Computed properties of CaZrS3 (P63/mmc)

This crystal was modelled from BaZrSe3 (P63/mmc) by replacing Se by S, then replacing Ba by Ca.

How was it computed?
We optimised the atoms and lattice with plane-wave PBE in Quantum ESPRESSO, keeping the symmetry. For comparison we relaxed it with the machine-learned potential SevenNet-l3i5 and PBEsol (GPAW).

Computing times, on virtual CPUs of a shared server
Method | k-points | One run
PBE (Quantum ESPRESSO) | 5×5×4 | 3.6 min on 2 CPUs
PBEsol (GPAW) | 5×5×4 | not given
SevenNet-l3i5 | n/a | under 1 s on 1 CPU
One run is the wall time to compute the 10-atom cell from scratch, at fixed geometry with those k-points, plus any analysis of its bands, orbitals and charges, which differs between methods.

A machine-learned potential finds that this structure, once disturbed, distorts and gains at least 217 meV per atom. The formation energy's elemental references include the S8 molecule.

What does the calculation predict?
Method | Formation energy (eV/atom) | Volume per atom (Å³)
PBE | −1.488 | 23.73
SevenNet-l3i5 | −1.465 | 23.92
PBEsol | −1.541 | 22.51

It has no band gap in PBE.

What is known of its stability?
At 0 K, SevenNet-l3i5 finds it unstable, with imaginary vibration at the zone centre (down to 145i cm⁻¹).

Where are the atoms?
data_CaZrS3
_symmetry_space_group_name_H-M 'P63/mmc'
_symmetry_Int_Tables_number 194
_cell_length_a 6.639
_cell_length_b 6.639
_cell_length_c 6.215
_cell_angle_alpha 90
_cell_angle_beta 90
_cell_angle_gamma 120
loop_
_atom_site_label
_atom_site_fract_x
_atom_site_fract_y
_atom_site_fract_z
S1 0.1754 0.3507 0.25
Zr1 0 0 0
Ca1 0.6667 0.3333 0.25